Relaxed structures: TiRuO4

Biaxial strain was applied to TiRuO4 in the (010) plane. Positive strain is tensile. The atoms and the rest of the lattice relaxed, so that the only stress is the imposed one.

TiRuO4 (P21/c), +1% biaxial strain in the (010) plane, spin-polarized, relaxed in PBE:
{"group": "P2_1/c", "cell": {"a": 4.95, "b": 4.835, "c": 4.972, "beta": 91.26}, "sites": [["O", "4e", 0.1495, 0.6559, 0.8435], ["O", "4e", 0.3527, 0.1547, 0.8372], ["Ru", "2d", 0.5, 0, 0.5], ["Ti", "2a", 0, 0, 0]]}

TiRuO4 (P21/c), +2% biaxial strain in the (010) plane, spin-polarized, relaxed in PBE:
{"group": "P2_1/c", "cell": {"a": 4.999, "b": 4.792, "c": 5.021, "beta": 91.26}, "sites": [["O", "4e", 0.1494, 0.6549, 0.8417], ["O", "4e", 0.3534, 0.1539, 0.8349], ["Ru", "2d", 0.5, 0, 0.5], ["Ti", "2a", 0, 0, 0]]}

TiRuO4 (P21/c), +3% biaxial strain in the (010) plane, spin-polarized, relaxed in PBE:
{"group": "P2_1/c", "cell": {"a": 5.048, "b": 4.75, "c": 5.07, "beta": 91.26}, "sites": [["O", "4e", 0.1491, 0.654, 0.8401], ["O", "4e", 0.3543, 0.1534, 0.8326], ["Ru", "2d", 0.5, 0, 0.5], ["Ti", "2a", 0, 0, 0]]}

TiRuO4 (P21/c), +3% biaxial strain in the (010) plane, other dimensions held, spin-polarized, relaxed in PBE:
{"group": "P2_1/c", "cell": {"a": 5.048, "b": 4.88, "c": 5.07, "beta": 91.26}, "sites": [["O", "4e", 0.1501, 0.6576, 0.8416], ["O", "4e", 0.3531, 0.1573, 0.8333], ["Ru", "2d", 0.5, 0, 0.5], ["Ti", "2a", 0, 0, 0]]}
